Relaxed structures: Cd4HgZn3Se8

In Cd4HgZn3Se8, one Se atom in 24 (site 4 of 8) was replaced by S, As or Sb. All runs used one cell of 48 atoms, in which the atoms and the lattice relaxed.

Cd4HgZn3Se8 (P3m1), relaxed in r2SCAN:
{"group": "P3m1", "cell": {"a": 4.201, "c": 27.828}, "sites": [["Cd", "1b", "1/3", "2/3", 0.7404], ["Cd", "1c", "2/3", "1/3", 0.135], ["Cd", "1c", "2/3", "1/3", 0.3804], ["Cd", "1c", "2/3", "1/3", 0.8712], ["Hg", "1b", "1/3", "2/3", 0.0041], ["Se", "1b", "1/3", "2/3", 0.0991], ["Se", "1b", "1/3", "2/3", 0.3445], ["Se", "1b", "1/3", "2/3", 0.5904], ["Se", "1b", "1/3", "2/3", 0.8352], ["Se", "1c", "2/3", "1/3", 0.2303], ["Se", "1c", "2/3", "1/3", 0.4756], ["Se", "1c", "2/3", "1/3", 0.7046], ["Se", "1c", "2/3", "1/3", 0.9661], ["Zn", "1b", "1/3", "2/3", 0.2564], ["Zn", "1b", "1/3", "2/3", 0.502], ["Zn", "1c", "2/3", "1/3", 0.6165]]}

Cd4HgZn3Se8 (P3m1), relaxed in PBEsol:
{"group": "P3m1", "cell": {"a": 4.172, "c": 27.595}, "sites": [["Cd", "1b", "1/3", "2/3", 0.1287], ["Cd", "1b", "1/3", "2/3", 0.6197], ["Cd", "1b", "1/3", "2/3", 0.8651], ["Cd", "1c", "2/3", "1/3", 0.2594], ["Hg", "1c", "2/3", "1/3", 0.9961], ["Se", "1b", "1/3", "2/3", 0.0337], ["Se", "1b", "1/3", "2/3", 0.2951], ["Se", "1b", "1/3", "2/3", 0.5244], ["Se", "1b", "1/3", "2/3", 0.7698], ["Se", "1c", "2/3", "1/3", 0.1645], ["Se", "1c", "2/3", "1/3", 0.4095], ["Se", "1c", "2/3", "1/3", 0.6555], ["Se", "1c", "2/3", "1/3", 0.901], ["Zn", "1b", "1/3", "2/3", 0.3835], ["Zn", "1c", "2/3", "1/3", 0.4982], ["Zn", "1c", "2/3", "1/3", 0.744]]}

Cd4HgZn3Se8 (P3m1), relaxed in r2SCAN+D3(BJ)-ATM:
{"group": "P3m1", "cell": {"a": 4.181, "c": 27.74}, "sites": [["Cd", "1b", "1/3", "2/3", 0.7404], ["Cd", "1c", "2/3", "1/3", 0.1352], ["Cd", "1c", "2/3", "1/3", 0.3805], ["Cd", "1c", "2/3", "1/3", 0.8713], ["Hg", "1b", "1/3", "2/3", 0.0042], ["Se", "1b", "1/3", "2/3", 0.0991], ["Se", "1b", "1/3", "2/3", 0.3444], ["Se", "1b", "1/3", "2/3", 0.5903], ["Se", "1b", "1/3", "2/3", 0.8351], ["Se", "1c", "2/3", "1/3", 0.2304], ["Se", "1c", "2/3", "1/3", 0.4756], ["Se", "1c", "2/3", "1/3", 0.7044], ["Se", "1c", "2/3", "1/3", 0.9661], ["Zn", "1b", "1/3", "2/3", 0.2563], ["Zn", "1b", "1/3", "2/3", 0.502], ["Zn", "1c", "2/3", "1/3", 0.6163]]}

S substituting for Se (site 4 of 8) in Cd4HgZn3Se8 (P3m1), 1 in 24, relaxed in r2SCAN:
{"group": "P31m", "cell": {"a": 7.265, "c": 27.768}, "sites": [["Cd", "1a", 0, 0, 0.7401], ["Cd", "2b", "1/3", "2/3", 0.7401], ["Cd", "3c", 0, 0.323, 0.3788], ["Cd", "3c", 0, 0.3309, 0.1361], ["Cd", "3c", 0, 0.3337, 0.8714], ["Hg", "1a", 0, 0, 0.0032], ["Hg", "2b", "1/3", "2/3", 0.0056], ["S", "1a", 0, 0, 0.3442], ["Se", "1a", 0, 0, 0.0989], ["Se", "1a", 0, 0, 0.59], ["Se", "1a", 0, 0, 0.8353], ["Se", "2b", "1/3", "2/3", 0.1006], ["Se", "2b", "1/3", "2/3", 0.3452], ["Se", "2b", "1/3", "2/3", 0.5892], ["Se", "2b", "1/3", "2/3", 0.8351], ["Se", "3c", 0, 0.3316, 0.2316], ["Se", "3c", 0, 0.3318, 0.4743], ["Se", "3c", 0, 0.3334, 0.704], ["Se", "3c", 0, 0.3352, 0.9665], ["Zn", "1a", 0, 0, 0.2599], ["Zn", "1a", 0, 0, 0.5016], ["Zn", "2b", "1/3", "2/3", 0.2571], ["Zn", "2b", "1/3", "2/3", 0.5005], ["Zn", "3c", 0, 0.3338, 0.6157]]}

S substituting for Se (site 4 of 8) in Cd4HgZn3Se8 (P3m1), 1 in 24, relaxed in PBEsol:
{"group": "P31m", "cell": {"a": 7.213, "c": 27.535}, "sites": [["Cd", "1a", 0, 0, 0.7403], ["Cd", "2b", "1/3", "2/3", 0.7403], ["Cd", "3c", 0, 0.3227, 0.3787], ["Cd", "3c", 0, 0.3312, 0.136], ["Cd", "3c", 0, 0.3335, 0.8715], ["Hg", "1a", 0, 0, 0.0034], ["Hg", "2b", "1/3", "2/3", 0.0053], ["S", "1a", 0, 0, 0.3443], ["Se", "1a", 0, 0, 0.0989], ["Se", "1a", 0, 0, 0.5901], ["Se", "1a", 0, 0, 0.8354], ["Se", "2b", "1/3", "2/3", 0.1004], ["Se", "2b", "1/3", "2/3", 0.3452], ["Se", "2b", "1/3", "2/3", 0.5893], ["Se", "2b", "1/3", "2/3", 0.8353], ["Se", "3c", 0, 0.3316, 0.2315], ["Se", "3c", 0, 0.3318, 0.4742], ["Se", "3c", 0, 0.3335, 0.7043], ["Se", "3c", 0, 0.3348, 0.9667], ["Zn", "1a", 0, 0, 0.2597], ["Zn", "1a", 0, 0, 0.5014], ["Zn", "2b", "1/3", "2/3", 0.2567], ["Zn", "2b", "1/3", "2/3", 0.5002], ["Zn", "3c", 0, 0.3339, 0.6157]]}

S substituting for Se (site 4 of 8) in Cd4HgZn3Se8 (P3m1), 1 in 24, relaxed in r2SCAN+D3(BJ)-ATM:
{"group": "P31m", "cell": {"a": 7.23, "c": 27.679}, "sites": [["Cd", "1a", 0, 0, 0.7402], ["Cd", "2b", "1/3", "2/3", 0.74], ["Cd", "3c", 0, 0.3229, 0.3789], ["Cd", "3c", 0, 0.3304, 0.1364], ["Cd", "3c", 0, 0.3338, 0.8715], ["Hg", "1a", 0, 0, 0.003], ["Hg", "2b", "1/3", "2/3", 0.0059], ["S", "1a", 0, 0, 0.3442], ["Se", "1a", 0, 0, 0.0986], ["Se", "1a", 0, 0, 0.5899], ["Se", "1a", 0, 0, 0.8352], ["Se", "2b", "1/3", "2/3", 0.1007], ["Se", "2b", "1/3", "2/3", 0.3451], ["Se", "2b", "1/3", "2/3", 0.5892], ["Se", "2b", "1/3", "2/3", 0.8349], ["Se", "3c", 0, 0.3315, 0.2317], ["Se", "3c", 0, 0.3318, 0.4743], ["Se", "3c", 0, 0.3333, 0.7038], ["Se", "3c", 0, 0.3356, 0.9665], ["Zn", "1a", 0, 0, 0.2599], ["Zn", "1a", 0, 0, 0.5016], ["Zn", "2b", "1/3", "2/3", 0.257], ["Zn", "2b", "1/3", "2/3", 0.5005], ["Zn", "3c", 0, 0.3338, 0.6156]]}

As substituting for Se (site 4 of 8) in Cd4HgZn3Se8 (P3m1), 1 in 24, spin-polarized, relaxed in r2SCAN:
{"group": "P31m", "cell": {"a": 7.258, "c": 27.931}, "sites": [["As", "1a", 0, 0, 0.343], ["Cd", "1a", 0, 0, 0.7399], ["Cd", "2b", "1/3", "2/3", 0.7404], ["Cd", "3c", 0, 0.3237, 0.3808], ["Cd", "3c", 0, 0.3326, 0.871], ["Cd", "3c", 0, 0.3367, 0.1353], ["Hg", "1a", 0, 0, 0.0065], ["Hg", "2b", "1/3", "2/3", 0.0033], ["Se", "1a", 0, 0, 0.1001], ["Se", "1a", 0, 0, 0.5906], ["Se", "1a", 0, 0, 0.8346], ["Se", "2b", "1/3", "2/3", 0.0977], ["Se", "2b", "1/3", "2/3", 0.345], ["Se", "2b", "1/3", "2/3", 0.5907], ["Se", "2b", "1/3", "2/3", 0.8351], ["Se", "3c", 0, 0.3307, 0.9657], ["Se", "3c", 0, 0.3337, 0.7045], ["Se", "3c", 0, 0.3344, 0.4761], ["Se", "3c", 0, 0.3357, 0.2296], ["Zn", "1a", 0, 0, 0.2574], ["Zn", "1a", 0, 0, 0.5021], ["Zn", "2b", "1/3", "2/3", 0.2567], ["Zn", "2b", "1/3", "2/3", 0.5024], ["Zn", "3c", 0, 0.3333, 0.6165]]}

As substituting for Se (site 4 of 8) in Cd4HgZn3Se8 (P3m1), 1 in 24, spin-polarized, relaxed in PBEsol:
{"group": "P31m", "cell": {"a": 7.206, "c": 27.698}, "sites": [["As", "1a", 0, 0, 0.3431], ["Cd", "1a", 0, 0, 0.7402], ["Cd", "2b", "1/3", "2/3", 0.7405], ["Cd", "3c", 0, 0.324, 0.3806], ["Cd", "3c", 0, 0.3328, 0.8711], ["Cd", "3c", 0, 0.3364, 0.1353], ["Hg", "1a", 0, 0, 0.0061], ["Hg", "2b", "1/3", "2/3", 0.0034], ["Se", "1a", 0, 0, 0.0998], ["Se", "1a", 0, 0, 0.5905], ["Se", "1a", 0, 0, 0.8349], ["Se", "2b", "1/3", "2/3", 0.0978], ["Se", "2b", "1/3", "2/3", 0.3451], ["Se", "2b", "1/3", "2/3", 0.5908], ["Se", "2b", "1/3", "2/3", 0.8353], ["Se", "3c", 0, 0.3311, 0.9658], ["Se", "3c", 0, 0.3335, 0.7048], ["Se", "3c", 0, 0.3345, 0.4759], ["Se", "3c", 0, 0.3354, 0.2296], ["Zn", "1a", 0, 0, 0.2571], ["Zn", "1a", 0, 0, 0.5017], ["Zn", "2b", "1/3", "2/3", 0.2566], ["Zn", "2b", "1/3", "2/3", 0.5021], ["Zn", "3c", 0, 0.3332, 0.6163]]}

As substituting for Se (site 4 of 8) in Cd4HgZn3Se8 (P3m1), 1 in 24, spin-polarized, relaxed in r2SCAN+D3(BJ)-ATM:
{"group": "P31m", "cell": {"a": 7.223, "c": 27.843}, "sites": [["As", "1a", 0, 0, 0.3429], ["Cd", "1a", 0, 0, 0.7398], ["Cd", "2b", "1/3", "2/3", 0.7404], ["Cd", "3c", 0, 0.3236, 0.3809], ["Cd", "3c", 0, 0.3325, 0.871], ["Cd", "3c", 0, 0.3371, 0.1356], ["Hg", "1a", 0, 0, 0.0069], ["Hg", "2b", "1/3", "2/3", 0.0034], ["Se", "1a", 0, 0, 0.1003], ["Se", "1a", 0, 0, 0.5904], ["Se", "1a", 0, 0, 0.8344], ["Se", "2b", "1/3", "2/3", 0.0977], ["Se", "2b", "1/3", "2/3", 0.3451], ["Se", "2b", "1/3", "2/3", 0.5906], ["Se", "2b", "1/3", "2/3", 0.835], ["Se", "3c", 0, 0.3303, 0.9656], ["Se", "3c", 0, 0.3337, 0.7043], ["Se", "3c", 0, 0.3344, 0.4761], ["Se", "3c", 0, 0.3357, 0.2298], ["Zn", "1a", 0, 0, 0.2574], ["Zn", "1a", 0, 0, 0.502], ["Zn", "2b", "1/3", "2/3", 0.2568], ["Zn", "2b", "1/3", "2/3", 0.5023], ["Zn", "3c", 0, 0.3333, 0.6163]]}

Sb substituting for Se (site 4 of 8) in Cd4HgZn3Se8 (P3m1), 1 in 24, spin-polarized, relaxed in r2SCAN:
{"group": "P31m", "cell": {"a": 7.278, "c": 28.046}, "sites": [["Cd", "1a", 0, 0, 0.7407], ["Cd", "2b", "1/3", "2/3", 0.7414], ["Cd", "3c", 0, 0.332, 0.871], ["Cd", "3c", 0, 0.3404, 0.1326], ["Cd", "3c", 0, 0.3413, 0.3839], ["Hg", "1a", 0, 0, 0.0072], ["Hg", "2b", "1/3", "2/3", 0.0005], ["Sb", "1a", 0, 0, 0.3425], ["Se", "1a", 0, 0, 0.1003], ["Se", "1a", 0, 0, 0.5915], ["Se", "1a", 0, 0, 0.8346], ["Se", "2b", "1/3", "2/3", 0.0954], ["Se", "2b", "1/3", "2/3", 0.3438], ["Se", "2b", "1/3", "2/3", 0.5927], ["Se", "2b", "1/3", "2/3", 0.8355], ["Se", "3c", 0, 0.3278, 0.9651], ["Se", "3c", 0, 0.3337, 0.7056], ["Se", "3c", 0, 0.3365, 0.4783], ["Se", "3c", 0, 0.3385, 0.2272], ["Zn", "1a", 0, 0, 0.2511], ["Zn", "1a", 0, 0, 0.5035], ["Zn", "2b", "1/3", "2/3", 0.2546], ["Zn", "2b", "1/3", "2/3", 0.5052], ["Zn", "3c", 0, 0.3327, 0.6182]]}

Sb substituting for Se (site 4 of 8) in Cd4HgZn3Se8 (P3m1), 1 in 24, spin-polarized, relaxed in PBEsol:
{"group": "P31m", "cell": {"a": 7.225, "c": 27.811}, "sites": [["Cd", "1a", 0, 0, 0.741], ["Cd", "2b", "1/3", "2/3", 0.7414], ["Cd", "3c", 0, 0.3324, 0.871], ["Cd", "3c", 0, 0.3394, 0.1328], ["Cd", "3c", 0, 0.3412, 0.3837], ["Hg", "1a", 0, 0, 0.0063], ["Hg", "2b", "1/3", "2/3", 0.001], ["Sb", "1a", 0, 0, 0.3426], ["Se", "1a", 0, 0, 0.0998], ["Se", "1a", 0, 0, 0.5914], ["Se", "1a", 0, 0, 0.835], ["Se", "2b", "1/3", "2/3", 0.0956], ["Se", "2b", "1/3", "2/3", 0.3439], ["Se", "2b", "1/3", "2/3", 0.5928], ["Se", "2b", "1/3", "2/3", 0.8356], ["Se", "3c", 0, 0.3289, 0.9652], ["Se", "3c", 0, 0.3334, 0.7058], ["Se", "3c", 0, 0.3366, 0.4782], ["Se", "3c", 0, 0.3381, 0.2272], ["Zn", "1a", 0, 0, 0.2509], ["Zn", "1a", 0, 0, 0.5029], ["Zn", "2b", "1/3", "2/3", 0.2547], ["Zn", "2b", "1/3", "2/3", 0.5049], ["Zn", "3c", 0, 0.3325, 0.618]]}

Sb substituting for Se (site 4 of 8) in Cd4HgZn3Se8 (P3m1), 1 in 24, spin-polarized, relaxed in r2SCAN+D3(BJ)-ATM:
{"group": "P31m", "cell": {"a": 7.242, "c": 27.96}, "sites": [["Cd", "1a", 0, 0, 0.7405], ["Cd", "2b", "1/3", "2/3", 0.7414], ["Cd", "3c", 0, 0.3318, 0.871], ["Cd", "3c", 0, 0.3412, 0.384], ["Cd", "3c", 0, 0.3414, 0.133], ["Hg", "1a", 0, 0, 0.008], ["Hg", "2b", "1/3", "2/3", 0.0004], ["Sb", "1a", 0, 0, 0.3425], ["Se", "1a", 0, 0, 0.1008], ["Se", "1a", 0, 0, 0.5914], ["Se", "1a", 0, 0, 0.8344], ["Se", "2b", "1/3", "2/3", 0.0951], ["Se", "2b", "1/3", "2/3", 0.3438], ["Se", "2b", "1/3", "2/3", 0.5926], ["Se", "2b", "1/3", "2/3", 0.8354], ["Se", "3c", 0, 0.3268, 0.965], ["Se", "3c", 0, 0.3338, 0.7054], ["Se", "3c", 0, 0.3365, 0.4783], ["Se", "3c", 0, 0.3386, 0.2273], ["Zn", "1a", 0, 0, 0.2511], ["Zn", "1a", 0, 0, 0.5033], ["Zn", "2b", "1/3", "2/3", 0.2548], ["Zn", "2b", "1/3", "2/3", 0.5051], ["Zn", "3c", 0, 0.3327, 0.618]]}
